Relaxed structures: YInN2

In YInN2, one In atom in 8 was replaced by Si or Sn. All runs used one cell of 32 atoms, in which the atoms and the lattice relaxed.

Si substituting for In in YInN2 (P4/nmm), 1 in 8, relaxed in PBE (VASP):
32
Lattice="4.8252 0.0058 -4.9381 -4.8252 0.0058 -4.9381 4.8252 9.3902 -0.0111" pbc="T T T"
Y 1.206 3.441 -8.679
Y 3.533 5.945 -8.671
N 1.206 1 -8.525
In 1.206 1.19 -6.274
In 3.548 8.249 -6.292
N -1.23 1.087 -6.151
N 3.642 1.087 -6.151
Y -1.21 3.455 -6.198
N 1.206 3.511 -6.16
Y 3.623 3.455 -6.198
N 3.619 5.893 -6.184
Y 1.206 5.96 -6.245
Y 6.031 5.97 -6.159
N 1.206 8.301 -5.945
N 6.031 8.358 -5.835
Si 6.031 8.652 -4.053
In -1.191 1.134 -3.764
In 3.604 1.134 -3.764
In 1.206 8.204 -3.783
N 1.206 1.056 -3.713
N -1.197 3.506 -3.718
Y 1.206 3.469 -3.726
N 3.609 3.506 -3.718
N 6.031 5.681 -3.725
N 1.206 5.92 -3.673
Y 3.705 5.94 -3.733
N 4.264 8.287 -3.645
N 7.799 8.287 -3.645
In 3.69 8.243 -1.354
In 1.206 1.123 -1.314
N 1.206 3.486 -1.265
N 3.619 5.887 -1.246

Sn substituting for In in YInN2 (P4/nmm), 1 in 8, relaxed in PBE (VASP):
{"group": "I4mm", "cell": {"a": 6.89, "c": 18.892}, "sites": [["In", "2a", 0, 0, 0.9386], ["In", "4b", 0, 0.5, 0.4391], ["In", "8c", 0.2491, 0.2491, 0.0616], ["N", "2a", 0, 0, 0.0578], ["N", "2a", 0, 0, 0.3114], ["N", "2a", 0, 0, 0.5584], ["N", "2a", 0, 0, 0.8114], ["N", "4b", 0, 0.5, 0.0584], ["N", "4b", 0, 0.5, 0.3129], ["N", "8c", 0.2422, 0.2422, 0.4418], ["N", "8c", 0.2499, 0.2499, 0.1876], ["Sn", "2a", 0, 0, 0.4408], ["Y", "2a", 0, 0, 0.184], ["Y", "2a", 0, 0, 0.6838], ["Y", "4b", 0, 0.5, 0.1836], ["Y", "8c", 0.25, 0.25, 0.8155]]}
